Relaxed structures: SiO2

Films of SiO2 with (010) faces were cut to different thicknesses. Each has the bulk's composition, and bare surfaces. The in-plane lattice was held at the bulk's, and all atoms relaxed.

The (010) surface of SiO2 (Pna21), 17.8 Å film, relaxed in PBE:
30
Lattice="5.084 0 0 0 5.1334 0 0 0 30.1694" pbc="T T F"
O 0.336 0.572 6.661
Si 5.068 1.842 7.426
O 3.593 2.463 7.654
O 1.01 2.729 8.316
Si 2.547 2.787 8.859
O 2.824 4.269 9.454
O 2.763 1.706 10.063
Si 2.531 0.205 10.641
O 0.996 0.06 11.163
O 3.539 5.104 11.895
Si 5.072 4.952 12.416
O 0.229 3.454 12.996
O 0.268 0.888 13.61
Si 5.077 2.38 14.194
O 3.547 2.484 14.733
O 1.005 2.649 15.436
Si 2.535 2.754 15.975
O 2.81 4.245 16.56
O 2.771 1.68 17.173
Si 2.53 0.181 17.753
O 0.997 0.029 18.274
O 3.538 5.073 19.006
Si 5.073 4.928 19.529
O 0.221 3.427 20.107
O 0.282 0.864 20.715
Si 0.005 2.347 21.31
O 3.552 2.404 21.854
O 1.051 2.671 22.515
Si 2.526 3.292 22.744
O 2.878 4.562 23.508
